Sr2Ag2S2Se (C2/m)

Sr2Ag2S2Se was modelled from Ba2Ag2S2Se (C2/m) by replacing Ba by Sr.

Method
We optimised the atoms and lattice with plane-wave r2SCAN in our DFT code, keeping the symmetry. We then ran the hybrid HSE06 (VASP) and the hybrid DD-RSH-CAM+SOC (our DFT code) on the result. For comparison we relaxed it with PBEsol (our DFT code).

Computing times, on virtual CPUs of a shared AMD EPYC server
Method | k-points | One run
r2SCAN (our DFT code) | 6×6×5 | 80 s on 1 CPU
PBEsol (our DFT code) | 6×6×5 | 45 s on 1 CPU
r2SCAN+D3(BJ) (GPAW) | 6×6×5 | not given
DD-RSH-CAM+SOC (our DFT code) | 4×4×3 | 4.9 min on 4 CPUs
HSE06 (VASP) | 4×4×3 | not given
One run is the wall time to compute the 7-atom cell from scratch, at fixed geometry with those k-points, plus any analysis of its bands, orbitals and charges, which differs between methods. One run of DD-RSH-CAM+SOC (our DFT code) leaves out the run for its permittivity.

The formation energy's elemental references include the S8 molecule. DD-RSH-CAM is a range-separated dielectric-dependent hybrid on PBE, with full exact exchange at short range and a share 1/ε∞ at long range. Its range is here the published mean, and isn't fitted. By the cell's electronic permittivity in r2SCAN, 1/ε∞ is 16.3%.

Structure
data_Sr2Ag2S2Se
_symmetry_space_group_name_H-M 'C2/m'
_symmetry_Int_Tables_number 12
_cell_length_a 14.668
_cell_length_b 4.35
_cell_length_c 5.903
_cell_angle_alpha 90
_cell_angle_beta 109.22
_cell_angle_gamma 90
loop_
_atom_site_label
_atom_site_fract_x
_atom_site_fract_y
_atom_site_fract_z
S1 0.3145 0 0.3035
Se1 0 0 0
Ag1 0.0949 0 0.6745
Sr1 0.659 0 0.1811

Properties
Property | Method and value
Band gap (eV) | r2SCAN gives 1.43, HSE06 gives 1.96, PBEsol gives 1.02, DD-RSH-CAM+SOC gives 2.35
Formation energy (eV/atom) | r2SCAN gives −1.422, PBEsol gives −1.230
Volume per atom (Å³) | r2SCAN gives 25.40, PBEsol gives 24.35
Mean static permittivity | r2SCAN gives 12.2
Bulk modulus (GPa) | PBEsol gives 52
Harmonic-mean electron mass (m_e) | r2SCAN gives 0.275, PBEsol gives 0.226
Mean electronic permittivity | r2SCAN gives 6.12

In r2SCAN the valence edge is mainly S p and Ag d.

Stability
At 0 K, r2SCAN finds no imaginary vibration at the zone centre, though the machine-learned potential PET-OMat-S finds a vibration that is very soft or unstable.